Relaxed structures: NbMoS2Se2

In NbMoS2Se2, one S atom in 8 was replaced by P or Cl. All runs used one cell of 24 atoms, in which the atoms and the lattice relaxed.

P substituting for S in NbMoS2Se2 (P-6m2), 1 in 8, relaxed in r2SCAN+D3(BJ) (VASP):
{"group": "P3m1", "cell": {"a": 6.649, "c": 12.447}, "sites": [["Mo", "1a", 0, 0, 0.5003], ["Mo", "3d", 0.0001, 0.5, 0.4997], ["Nb", "1b", "1/3", "2/3", 0.9988], ["Nb", "3d", 0.3249, 0.1624, 0.0014], ["P", "1a", 0, 0, 0.128], ["S", "1a", 0, 0, 0.8721], ["S", "3d", 0.0002, 0.5001, 0.124], ["S", "3d", 0.0004, 0.5002, 0.8757], ["Se", "1b", "1/3", "2/3", 0.3674], ["Se", "1b", "1/3", "2/3", 0.632], ["Se", "3d", 0.3323, 0.1662, 0.3675], ["Se", "3d", 0.3339, 0.1669, 0.6321]]}

P substituting for S in NbMoS2Se2 (P-6m2), 1 in 8, relaxed in PBE+D3(BJ) (VASP):
{"group": "P3m1", "cell": {"a": 6.588, "c": 12.142}, "sites": [["Mo", "1a", 0, 0, 0.5004], ["Mo", "3d", 0.5, 0, 0.4993], ["Nb", "1b", "1/3", "2/3", 0.9991], ["Nb", "3d", 0.3305, 0.1652, 0.0013], ["P", "1a", 0, 0, 0.1317], ["S", "1a", 0, 0, 0.8703], ["S", "3d", 0.0007, 0.5004, 0.871], ["S", "3d", 0.0008, 0.5004, 0.129], ["Se", "1b", "1/3", "2/3", 0.3623], ["Se", "1b", "1/3", "2/3", 0.6365], ["Se", "3d", 0.3313, 0.1656, 0.3622], ["Se", "3d", 0.334, 0.167, 0.637]]}

Cl substituting for S in NbMoS2Se2 (P-6m2), 1 in 8, relaxed in r2SCAN+D3(BJ) (VASP):
{"group": "P3m1", "cell": {"a": 6.622, "c": 12.588}, "sites": [["Cl", "1a", 0, 0, 0.1266], ["Mo", "1a", 0, 0, 0.5008], ["Mo", "3d", 0.0001, 0.5, 0.5009], ["Nb", "1b", "1/3", "2/3", 0.9974], ["Nb", "3d", 0.3491, 0.1746, 0.9981], ["S", "1a", 0, 0, 0.882], ["S", "3d", 0.0024, 0.5012, 0.1234], ["S", "3d", 0.5, 0.0001, 0.8729], ["Se", "1b", "1/3", "2/3", 0.3695], ["Se", "1b", "1/3", "2/3", 0.6321], ["Se", "3d", 0.333, 0.1665, 0.6321], ["Se", "3d", 0.3337, 0.1669, 0.3696]]}

Cl substituting for S in NbMoS2Se2 (P-6m2), 1 in 8, relaxed in PBE+D3(BJ) (VASP):
{"group": "P3m1", "cell": {"a": 6.569, "c": 12.328}, "sites": [["Cl", "1a", 0, 0, 0.129], ["Mo", "1a", 0, 0, 0.5009], ["Mo", "3d", 0.0001, 0.5, 0.5012], ["Nb", "1b", "1/3", "2/3", 0.9976], ["Nb", "3d", 0.3468, 0.1734, 0.9979], ["S", "1a", 0, 0, 0.8772], ["S", "3d", 0.002, 0.501, 0.1269], ["S", "3d", 0.5002, 0.0003, 0.8695], ["Se", "1b", "1/3", "2/3", 0.3654], ["Se", "1b", "1/3", "2/3", 0.6366], ["Se", "3d", 0.3329, 0.1664, 0.6367], ["Se", "3d", 0.3341, 0.167, 0.3656]]}
